Relaxed structures: GaAlP2

One point defect at a time was put into GaAlP2: P vacancy (next to 1 Al and 3 Ga); Li interstitial. The perfect cell has 32 atoms. Its lattice was held, and the atoms relaxed.

A neutral P vacancy (next to 1 Al and 3 Ga) in GaAlP2 (R3m), 32-atom cell, spin-polarized, relaxed in r2SCAN (VASP):
{"group": "R3m", "cell": {"a": 7.725, "c": 37.825}, "sites": [["Al", "3a", 0, 0, 0.2502], ["Al", "3a", 0, 0, 0.4928], ["Al", "9b", 0.0011, 0.5006, 0.5002], ["Al", "9b", 0.0027, 0.5013, 0.2493], ["Ga", "3a", 0, 0, 0.001], ["Ga", "3a", 0, 0, 0.7501], ["Ga", "9b", 0.0003, 0.5001, 0.0004], ["Ga", "9b", 0.1698, 0.3396, 0.0853], ["P", "3a", 0, 0, 0.1875], ["P", "3a", 0, 0, 0.6877], ["P", "3a", 0, 0, 0.9366], ["P", "9b", 0.0011, 0.5005, 0.4379], ["P", "9b", 0.0069, 0.5035, 0.1859], ["P", "9b", 0.1667, 0.3334, 0.271], ["P", "9b", 0.168, 0.3361, 0.0222]]}

A neutral P vacancy (next to 1 Al and 3 Ga) in GaAlP2 (R3m), 32-atom cell, spin-polarized, relaxed in PBEsol (VASP):
{"group": "R3m", "cell": {"a": 7.715, "c": 37.784}, "sites": [["Al", "3a", 0, 0, 0.2502], ["Al", "3a", 0, 0, 0.4906], ["Al", "9b", 0.0021, 0.501, 0.5005], ["Al", "9b", 0.0032, 0.5016, 0.2491], ["Ga", "3a", 0, 0, 0.0011], ["Ga", "3a", 0, 0, 0.7501], ["Ga", "9b", 0.0003, 0.5001, 0.0006], ["Ga", "9b", 0.1698, 0.3395, 0.0855], ["P", "3a", 0, 0, 0.1875], ["P", "3a", 0, 0, 0.6878], ["P", "3a", 0, 0, 0.9366], ["P", "9b", 0.0013, 0.5007, 0.438], ["P", "9b", 0.0099, 0.505, 0.1857], ["P", "9b", 0.1667, 0.3334, 0.2712], ["P", "9b", 0.1681, 0.3362, 0.0224]]}

A neutral Li interstitial in GaAlP2 (R3m), 32-atom cell, relaxed in r2SCAN (VASP):
{"group": "R3m", "cell": {"a": 7.725, "c": 37.825}, "sites": [["Al", "3a", 0, 0, 0.2456], ["Al", "3a", 0, 0, 0.4961], ["Al", "9b", 0.1668, 0.3337, 0.8296], ["Al", "9b", 0.1697, 0.3393, 0.5784], ["Ga", "3a", 0, 0, 0.7478], ["Ga", "3a", 0, 0, 0.9961], ["Ga", "9b", 0.0058, 0.5029, 0.9972], ["Ga", "9b", 0.1669, 0.3338, 0.0796], ["Li", "3a", 0, 0, 0.622], ["P", "3a", 0, 0, 0.1836], ["P", "3a", 0, 0, 0.4336], ["P", "3a", 0, 0, 0.6848], ["P", "3a", 0, 0, 0.9338], ["P", "9b", 0.0014, 0.5007, 0.9334], ["P", "9b", 0.0019, 0.5009, 0.6839], ["P", "9b", 0.1667, 0.3334, 0.5164], ["P", "9b", 0.1673, 0.3346, 0.767]]}

A neutral Li interstitial in GaAlP2 (R3m), 32-atom cell, relaxed in PBEsol (VASP):
{"group": "R3m", "cell": {"a": 7.715, "c": 37.784}, "sites": [["Al", "3a", 0, 0, 0.2455], ["Al", "3a", 0, 0, 0.4961], ["Al", "9b", 0.1667, 0.3335, 0.8295], ["Al", "9b", 0.1697, 0.3394, 0.5785], ["Ga", "3a", 0, 0, 0.7478], ["Ga", "3a", 0, 0, 0.9963], ["Ga", "9b", 0.0056, 0.5028, 0.9972], ["Ga", "9b", 0.167, 0.3339, 0.0796], ["Li", "3a", 0, 0, 0.6219], ["P", "3a", 0, 0, 0.1834], ["P", "3a", 0, 0, 0.4335], ["P", "3a", 0, 0, 0.685], ["P", "3a", 0, 0, 0.9341], ["P", "9b", 0.0019, 0.5009, 0.6839], ["P", "9b", 0.0019, 0.501, 0.9336], ["P", "9b", 0.1667, 0.3334, 0.5164], ["P", "9b", 0.1674, 0.3347, 0.7669]]}
